Rh4Bi4Se3S (R3)

This crystal was built from RhBiSe (P213) by replacing 25% of the Se by S in an ordered pattern.

We optimised the atoms and lattice with plane-wave HSE06 in our DFT code, keeping the symmetry. For comparison we relaxed it with r2SCAN (our DFT code) and the machine-learned potential PET-OMat-S+D3(BJ).

Computing times, on virtual CPUs of a shared AMD EPYC server
Method | k-points | One run
HSE06 (our DFT code) | 3×3×3 | 66 s on 2 CPUs
r2SCAN (our DFT code) | 4×4×4 | 63 s on 1 CPU
TASK (GPAW) | 4×4×4 | not given
PET-OMat-S+D3(BJ) | n/a | under 1 s on 1 CPU
One run is the wall time to compute the 12-atom cell from scratch, at fixed geometry with those k-points, plus any analysis of its bands, orbitals and charges, which differs between methods. Semilocal runs correct the energies, forces and stresses of HSE06 (our DFT code) for a coarse k-mesh, and a single run's time leaves them out.

Spin-orbit coupling is left out of the properties listed below, though the crystal holds Bi. The formation energy's elemental references include the S8 molecule. The HSE06 k-mesh is coarse, which can put its gap about 0.05 eV off.

The crystal is trigonal (R3). Its primitive cell in POSCAR format:
Rh4Bi4Se3S
1.0
6.2583 0.0168 0.0168
0.0168 6.2583 0.0168
0.0168 0.0168 6.2583
S Se Rh Bi
1 3 4 4
Direct
0.6185 0.6185 0.6185
0.8788 0.379 0.1219
0.1219 0.8788 0.379
0.379 0.1219 0.8788
0.014 0.014 0.014
0.4884 0.9807 0.5153
0.5153 0.4884 0.9807
0.9807 0.5153 0.4884
0.3752 0.3752 0.3752
0.1287 0.6302 0.8692
0.8692 0.1287 0.6302
0.6302 0.8692 0.1287

At 0 K, HSE06 finds no imaginary vibration at the zone centre. Its HSE06 energy of mixing from RhBiSe and RhBiS in the P213 structure is +7 meV/atom.

Property | Method and value
Band gap (eV) | HSE06 gives 0.74, r2SCAN gives 0.42
Formation energy (eV/atom) | HSE06 gives −0.592, r2SCAN gives −0.478, PET-OMat-S+D3(BJ) gives −0.432
Volume per atom (Å³) | HSE06 gives 20.43, r2SCAN gives 20.87, PET-OMat-S+D3(BJ) gives 20.48
Bulk modulus (GPa) | PET-OMat-S+D3(BJ) gives 116
Harmonic-mean electron mass (m_e) | r2SCAN gives 0.371

In HSE06 the gap is indirect.